Relaxed structures: Ti4GeC2Bi

Films of Ti4GeC2Bi with (11-20) faces were cut to different thicknesses. Each has the bulk's composition, and bare surfaces. Indices refer to the conventional cell of the ordered crystal (P-6m2). The in-plane lattice was held at the bulk's, and all atoms relaxed.

Ti4GeC2Bi (P-6m2), relaxed in PBEsol:
{"group": "P-6m2", "cell": {"a": 3.158, "c": 13.229}, "sites": [["Bi", "1d", "1/3", "2/3", 0.5], ["C", "2i", "2/3", "1/3", 0.2389], ["Ge", "1a", 0, 0, 0], ["Ti", "2g", 0, 0, 0.3198], ["Ti", "2h", "1/3", "2/3", 0.154]]}

The (11-20) surface of Ti4GeC2Bi (P-6m2), 4.7 Å film, relaxed in r2SCAN:
24
Lattice="13.2957 0 0 0 5.5224 0 0 0 16.1566" pbc="T T F"
Bi 6.648 1.389 5.9
Ti 4.276 2.894 6.569
Ti 9.02 2.894 6.569
C 3.271 4.604 6.629
C 10.025 4.604 6.629
Ti 2.173 0.781 6.689
Ti 11.122 0.781 6.689
Ge 0 2.313 6.749
Ti 4.457 0.008 8.078
Ti 8.838 0.008 8.078
C 3.308 1.844 8.078
C 9.987 1.844 8.078
Ti 2.057 3.683 8.078
Bi 6.648 3.741 8.078
Ti 11.238 3.683 8.078
Ge 0 5.418 8.078
Ge 0 2.313 9.407
Ti 2.173 0.781 9.467
Ti 11.122 0.781 9.467
C 3.271 4.604 9.527
C 10.025 4.604 9.527
Ti 4.276 2.894 9.588
Ti 9.02 2.894 9.588
Bi 6.648 1.389 10.256

The (11-20) surface of Ti4GeC2Bi (P-6m2), 4.7 Å film, relaxed in PBEsol:
24
Lattice="13.2284 0 0 0 5.4698 0 0 0 16.1566" pbc="T T F"
Bi 6.614 1.287 5.99
Ti 4.26 2.858 6.576
Ti 8.969 2.858 6.576
C 3.261 4.568 6.633
C 9.968 4.568 6.633
Ti 2.157 0.784 6.695
Ti 11.071 0.784 6.695
Ge 0 2.34 6.759
Ti 4.436 0.029 8.078
Ti 8.793 0.029 8.078
C 3.282 1.833 8.078
C 9.946 1.833 8.078
Ti 2.066 3.647 8.078
Ti 11.163 3.647 8.078
Bi 6.614 3.69 8.078
Ge 0 5.369 8.078
Ge 0 2.34 9.398
Ti 2.157 0.784 9.462
Ti 11.071 0.784 9.462
C 3.261 4.568 9.524
C 9.968 4.568 9.524
Ti 4.26 2.858 9.581
Ti 8.969 2.858 9.581
Bi 6.614 1.287 10.167

The (11-20) surface of Ti4GeC2Bi (P-6m2), 6.3 Å film, relaxed in r2SCAN:
32
Lattice="13.2957 0 0 0 5.5224 0 0 0 17.7349" pbc="T T F"
Bi 6.648 1.297 5.873
Ti 4.232 2.878 6.511
Ti 9.064 2.878 6.511
Ti 2.149 0.795 6.656
Ti 11.147 0.795 6.656
C 3.247 4.613 6.654
C 10.048 4.613 6.654
Ge 0 2.358 7.111
Bi 6.648 3.742 7.824
Ge 0 5.352 7.857
Ti 4.411 0.028 8.044
Ti 8.884 0.028 8.044
C 3.313 1.867 8.049
C 9.983 1.867 8.049
Ti 2.116 3.693 8.146
Ti 11.18 3.693 8.146
Ti 2.116 0.931 9.588
Ti 11.18 0.931 9.588
Ti 4.411 2.789 9.691
Ti 8.884 2.789 9.691
C 3.313 4.628 9.686
C 9.983 4.628 9.686
Bi 6.648 0.981 9.911
Ge 0 2.59 9.878
Ge 0 5.119 10.624
C 3.247 1.852 11.081
C 10.048 1.852 11.081
Ti 2.149 3.556 11.079
Ti 11.147 3.556 11.079
Ti 4.232 0.117 11.224
Ti 9.064 0.117 11.224
Bi 6.648 4.058 11.862

The (11-20) surface of Ti4GeC2Bi (P-6m2), 6.3 Å film, relaxed in PBEsol:
32
Lattice="13.2284 0 0 0 5.4698 0 0 0 17.7349" pbc="T T F"
Bi 6.614 1.197 5.981
Ti 4.233 2.855 6.551
Ti 8.995 2.855 6.551
Ti 2.133 0.789 6.683
Ti 11.095 0.789 6.683
C 3.229 4.569 6.655
C 9.999 4.569 6.655
Ge 0 2.372 7.092
Bi 6.614 3.717 7.85
Ge 0 5.298 7.879
Ti 4.385 0.04 8.055
Ti 8.843 0.04 8.055
C 3.286 1.855 8.057
C 9.943 1.855 8.057
Ti 2.112 3.655 8.154
Ti 11.116 3.655 8.154
Ti 2.112 0.92 9.581
Ti 11.116 0.92 9.581
Ti 4.385 2.775 9.68
Ti 8.843 2.775 9.68
C 3.286 4.59 9.677
C 9.943 4.59 9.677
Bi 6.614 0.983 9.885
Ge 0 2.563 9.856
Ge 0 5.106 10.643
C 3.229 1.834 11.08
C 9.999 1.834 11.08
Ti 2.133 3.524 11.052
Ti 11.095 3.524 11.052
Ti 4.233 0.121 11.183
Ti 8.995 0.121 11.183
Bi 6.614 3.932 11.754

The (11-20) surface of Ti4GeC2Bi (P-6m2), 7.9 Å film, relaxed in r2SCAN:
40
Lattice="13.2957 0 0 0 5.5224 0 0 0 19.3132" pbc="T T F"
Bi 6.648 1.376 5.71
Ti 4.183 2.854 6.507
Ti 9.112 2.854 6.507
Ti 2.086 0.799 6.682
Ti 11.21 0.799 6.682
C 3.197 4.594 6.656
C 10.099 4.594 6.656
Ge 0 2.403 6.762
Bi 6.648 3.776 7.693
Ti 4.379 0.001 8.025
Ti 8.917 0.001 8.025
C 3.265 1.838 8.068
C 10.031 1.838 8.068
Ti 2.046 3.671 8.098
Ti 11.249 3.671 8.098
Ge 0 5.487 8.057
Ti 2.138 0.894 9.657
Ti 11.158 0.894 9.657
Bi 6.648 0.974 9.657
Ge 0 2.647 9.657
Ti 4.343 2.767 9.657
Ti 8.953 2.767 9.657
C 3.269 4.596 9.657
C 10.027 4.596 9.657
C 3.265 1.838 11.245
C 10.031 1.838 11.245
Ti 2.046 3.671 11.215
Ti 11.249 3.671 11.215
Ti 4.379 0.001 11.288
Ti 8.917 0.001 11.288
Ge 0 5.487 11.256
Bi 6.648 3.776 11.62
Ti 2.086 0.799 12.631
Ti 11.21 0.799 12.631
Ge 0 2.403 12.551
C 3.197 4.594 12.657
C 10.099 4.594 12.657
Ti 4.183 2.854 12.806
Ti 9.112 2.854 12.806
Bi 6.648 1.376 13.603

The (11-20) surface of Ti4GeC2Bi (P-6m2), 7.9 Å film, relaxed in PBEsol:
40
Lattice="13.2284 0 0 0 5.4698 0 0 0 19.3132" pbc="T T F"
Bi 6.614 1.248 5.847
Ti 4.183 2.823 6.554
Ti 9.045 2.823 6.554
Ti 2.067 0.791 6.715
Ti 11.161 0.791 6.715
C 3.186 4.552 6.67
C 10.042 4.552 6.67
Ge 0 2.417 6.794
Bi 6.614 3.744 7.731
Ti 4.357 0.018 8.04
Ti 8.871 0.018 8.04
C 3.235 1.826 8.084
C 9.993 1.826 8.084
Ti 2.05 3.637 8.117
Ti 11.178 3.637 8.117
Ge 0 5.42 8.085
Ti 2.122 0.89 9.657
Ti 11.106 0.89 9.657
Bi 6.614 0.98 9.657
Ge 0 2.646 9.657
Ti 4.323 2.751 9.657
Ti 8.905 2.751 9.657
C 3.254 4.563 9.657
C 9.974 4.563 9.657
C 3.235 1.826 11.229
C 9.993 1.826 11.229
Ti 2.05 3.637 11.196
Ti 11.178 3.637 11.196
Ge 0 5.42 11.228
Ti 4.357 0.018 11.273
Ti 8.871 0.018 11.273
Bi 6.614 3.744 11.583
Ge 0 2.417 12.519
Ti 2.067 0.791 12.598
Ti 11.161 0.791 12.598
C 3.186 4.552 12.643
C 10.042 4.552 12.643
Ti 4.183 2.823 12.759
Ti 9.045 2.823 12.759
Bi 6.614 1.248 13.466
